Relaxed structures: MgZnSe2

Films of MgZnSe2 with (10-10) faces were cut to different thicknesses. Each has the bulk's composition, and bare surfaces. Indices refer to the conventional cell of the ordered crystal (P63mc). The in-plane lattice was held at the bulk's, and all atoms relaxed.

The (10-10) surface of MgZnSe2 (P63mc), 7.2 Å film, relaxed in PBE (VASP):
16
Lattice="4.1437 0 0 0 13.586 0 0 0 18.9824" pbc="T T F"
Se 2.072 0.851 6.185
Zn 0 13.457 7.126
Mg 2.072 3.049 7.293
Se 0 11.038 7.265
Se 0 4.416 7.86
Zn 0 6.738 8.521
Mg 2.072 10.405 8.518
Se 2.072 7.786 9.172
Se 0 0.993 9.81
Mg 0 3.612 10.464
Zn 2.072 13.531 10.462
Se 2.072 11.209 11.122
Se 2.072 4.245 11.718
Mg 0 9.842 11.69
Zn 2.072 6.664 11.857
Se 0 7.644 12.797

The (10-10) surface of MgZnSe2 (P63mc), 10.8 Å film, relaxed in PBE (VASP):
24
Lattice="4.1437 0 0 0 13.586 0 0 0 22.5718" pbc="T T F"
Se 2.072 0.729 6.222
Mg 2.072 2.954 7.221
Zn 0 13.39 7.244
Se 0 10.966 7.288
Se 0 4.355 7.77
Zn 0 6.662 8.485
Mg 2.072 10.504 8.614
Se 2.072 7.757 9.091
Se 0 0.894 9.87
Mg 0 3.447 10.302
Zn 2.072 0.141 11.033
Se 2.072 11.224 11.139
Se 2.072 4.431 11.433
Zn 2.072 6.934 11.539
Mg 0 10.24 12.27
Se 0 7.687 12.702
Se 2.072 0.964 13.481
Mg 2.072 3.711 13.958
Zn 0 13.455 14.087
Se 0 11.148 14.802
Se 0 4.173 15.284
Zn 0 6.597 15.328
Mg 2.072 9.747 15.351
Se 2.072 7.522 16.349
